Relaxed structures: CoSi2

Shear strain was applied to CoSi2 between [110] and [001]. The strain is the decrease of the right angle between them, in hundredths of a radian. Only the atoms relaxed in the strained cells.

CoSi2 (Fm-3m), +2.25% shear strain between [110] and [001], relaxed in r2SCAN (our DFT code):
{"group": "C2/m", "cell": {"a": 6.44, "b": 3.758, "c": 3.758, "beta": 124.4}, "sites": [["Co", "2a", 0, 0, 0], ["Si", "4i", 0.2499, 0, 0.7452]]}

CoSi2 (Fm-3m), +2.25% shear strain between [110] and [001], relaxed in PBEsol (our DFT code):
{"group": "C2/m", "cell": {"a": 6.437, "b": 3.756, "c": 3.756, "beta": 124.4}, "sites": [["Co", "2a", 0, 0, 0], ["Si", "4i", 0.2499, 0, 0.7454]]}

CoSi2 (Fm-3m), +2.25% shear strain between [110] and [001], relaxed in LDA (VASP):
{"group": "C2/m", "cell": {"a": 6.406, "b": 3.738, "c": 3.738, "beta": 124.4}, "sites": [["Co", "2a", 0, 0, 0], ["Si", "4i", 0.2499, 0, 0.7453]]}

CoSi2 (Fm-3m), +2.25% shear strain between [110] and [001], relaxed in r2SCAN+rVV10 (our DFT code):
{"group": "C2/m", "cell": {"a": 6.431, "b": 3.753, "c": 3.753, "beta": 124.4}, "sites": [["Co", "2a", 0, 0, 0], ["Si", "4i", 0.2499, 0, 0.7452]]}

CoSi2 (Fm-3m), +2.25% shear strain between [110] and [001], relaxed in HSE03 (our DFT code):
{"group": "C2/m", "cell": {"a": 6.424, "b": 3.748, "c": 3.749, "beta": 124.4}, "sites": [["Co", "2a", 0, 0, 0], ["Si", "4i", 0.2499, 0.5, 0.2546]]}

CoSi2 (Fm-3m), +2.25% shear strain between [110] and [001], relaxed in HSE06 (our DFT code):
{"group": "C2/m", "cell": {"a": 6.418, "b": 3.745, "c": 3.746, "beta": 124.4}, "sites": [["Co", "2a", 0, 0, 0], ["Si", "4i", 0.2499, 0.5, 0.2546]]}

CoSi2 (Fm-3m), +4.5% shear strain between [110] and [001], relaxed in r2SCAN (our DFT code):
{"group": "C2/m", "cell": {"a": 6.371, "b": 3.758, "c": 3.759, "beta": 123.54}, "sites": [["Co", "2a", 0, 0, 0], ["Si", "4i", 0.2499, 0, 0.7403]]}

CoSi2 (Fm-3m), +4.5% shear strain between [110] and [001], relaxed in PBEsol (our DFT code):
{"group": "C2/m", "cell": {"a": 6.368, "b": 3.756, "c": 3.757, "beta": 123.54}, "sites": [["Co", "2a", 0, 0, 0], ["Si", "4i", 0.25, 0, 0.7406]]}

CoSi2 (Fm-3m), +4.5% shear strain between [110] and [001], relaxed in LDA (VASP):
{"group": "C2/m", "cell": {"a": 6.337, "b": 3.738, "c": 3.739, "beta": 123.54}, "sites": [["Co", "2a", 0, 0, 0], ["Si", "4i", 0.2499, 0, 0.7407]]}

CoSi2 (Fm-3m), +4.5% shear strain between [110] and [001], relaxed in r2SCAN+rVV10 (our DFT code):
{"group": "C2/m", "cell": {"a": 6.362, "b": 3.753, "c": 3.753, "beta": 123.54}, "sites": [["Co", "2a", 0, 0, 0], ["Si", "4i", 0.2499, 0, 0.7403]]}

CoSi2 (Fm-3m), +4.5% shear strain between [110] and [001], relaxed in HSE03 (our DFT code):
{"group": "C2/m", "cell": {"a": 6.355, "b": 3.748, "c": 3.749, "beta": 123.54}, "sites": [["Co", "2a", 0, 0, 0], ["Si", "4i", 0.2498, 0.5, 0.2596]]}

CoSi2 (Fm-3m), +4.5% shear strain between [110] and [001], relaxed in HSE06 (our DFT code):
{"group": "C2/m", "cell": {"a": 6.35, "b": 3.745, "c": 3.746, "beta": 123.54}, "sites": [["Co", "2a", 0, 0, 0], ["Si", "4i", 0.2498, 0.5, 0.2596]]}

CoSi2 (Fm-3m), +6.75% shear strain between [110] and [001], relaxed in r2SCAN (our DFT code):
{"group": "C2/m", "cell": {"a": 6.303, "b": 3.758, "c": 3.76, "beta": 122.67}, "sites": [["Co", "2a", 0, 0, 0], ["Si", "4i", 0.2499, 0.5, 0.2644]]}

CoSi2 (Fm-3m), +6.75% shear strain between [110] and [001], relaxed in PBEsol (our DFT code):
{"group": "C2/m", "cell": {"a": 6.299, "b": 3.756, "c": 3.758, "beta": 122.67}, "sites": [["Co", "2a", 0, 0, 0], ["Si", "4i", 0.2498, 0.5, 0.2638]]}

CoSi2 (Fm-3m), +6.75% shear strain between [110] and [001], relaxed in LDA (VASP):
{"group": "C2/m", "cell": {"a": 6.269, "b": 3.738, "c": 3.74, "beta": 122.67}, "sites": [["Co", "2a", 0, 0, 0], ["Si", "4i", 0.2498, 0.5, 0.2637]]}

CoSi2 (Fm-3m), +6.75% shear strain between [110] and [001], relaxed in r2SCAN+rVV10 (our DFT code):
{"group": "C2/m", "cell": {"a": 6.293, "b": 3.753, "c": 3.755, "beta": 122.67}, "sites": [["Co", "2a", 0, 0, 0], ["Si", "4i", 0.2499, 0.5, 0.2643]]}

CoSi2 (Fm-3m), +6.75% shear strain between [110] and [001], relaxed in HSE03 (our DFT code):
{"group": "C2/m", "cell": {"a": 6.286, "b": 3.748, "c": 3.751, "beta": 122.67}, "sites": [["Co", "2a", 0, 0, 0], ["Si", "4i", 0.2497, 0.5, 0.2646]]}

CoSi2 (Fm-3m), +6.75% shear strain between [110] and [001], relaxed in HSE06 (our DFT code):
{"group": "C2/m", "cell": {"a": 6.281, "b": 3.745, "c": 3.747, "beta": 122.67}, "sites": [["Co", "2a", 0, 0, 0], ["Si", "4i", 0.2496, 0.5, 0.2646]]}
